Y3Au2Ga (P4/mmm)

The starting structure is a calculated one from the Alexandria database (agm005775887).

Structure relaxed by PBEsol in our DFT code. Relaxed separately: the machine-learned potential PET-MAD-S 1.6.

Computing times, on virtual CPUs of a shared AMD EPYC server
Method | k-points | One run
PBEsol (our DFT code) | 11×11×4 | 26 s on 1 CPU
r2SCAN (our DFT code) | 11×11×4 | 40 s on 1 CPU
MN15-L (VASP) | 11×11×4 | not given
HSE03 (our DFT code) | 9×9×3 | 37 s on 4 CPUs
HSE06 (our DFT code) | 9×9×3 | 28 s on 4 CPUs
PET-MAD-S 1.6 | n/a | under 1 s on 1 CPU
One run is the wall time to compute the 6-atom cell from scratch, at fixed geometry with those k-points, plus any analysis of its bands, orbitals and charges, which differs between methods.

The plasma energy is the unscreened one, from the bands' slopes on the Fermi surface, which was sampled on a fine grid of its own, and not on the k-mesh. It is not the plasmon's energy, which is shifted by transitions between bands. Among metals that have been measured, Drude fits to optical data mostly come within 10% of such values for simple and noble metals. They are up to about 40% lower for transition metals and their compounds, and lower still for strongly correlated ones. The mean over directions is a root mean square. Spin-orbit coupling can matter with Au: in tests on metals with 5d elements, it lowered the plasma energy by 5% typically and 17% at most. The resistivity is only the part that phonons cause in a perfect, ordered crystal, by the Boltzmann equation with harmonic phonons and no thermal expansion. In tests, half of 74 compounds measured 1.1 to 2 times r2SCAN's value, or 1.2 to 2.1 times PBEsol's, in part from their defects. A quarter measured more, carbides often several times as much, and a few about a third less than was computed. Spin-orbit coupling is left out, and can matter with Au: in tests with Ta, W, Re, Ir and Pt, leaving it out put the resistivity 4 to 36% low. The mean over directions is the inverse of the mean conductivity, and is near a polycrystal's value.

The crystal is tetragonal (P4/mmm). Its primitive cell in fractional coordinates:
a, b, c = 3.535, 3.535, 10.691 Å; α, β, γ = 90°, 90°, 90°
Ga 0.5 0.5 0.5
Y 0 0 0
Y 0 0 0.3338
Y 0 0 0.6662
Au 0.5 0.5 0.1713
Au 0.5 0.5 0.8287

Method | Formation energy (eV/atom) | Volume per atom (Å³) | Resistivity from phonons at 300 K (mean over directions), in μΩ cm | Drude plasma energy (mean over directions), in eV
PBEsol | −0.795 | 22.27 | 43.8 | 3.90
PET-MAD-S 1.6 | −0.830 | 23.07 | n/a | n/a

It has no band gap in PBEsol. It has none in HSE03 or HSE06 either.

At 0 K, PBEsol finds no imaginary vibration in a supercell of 192 atoms.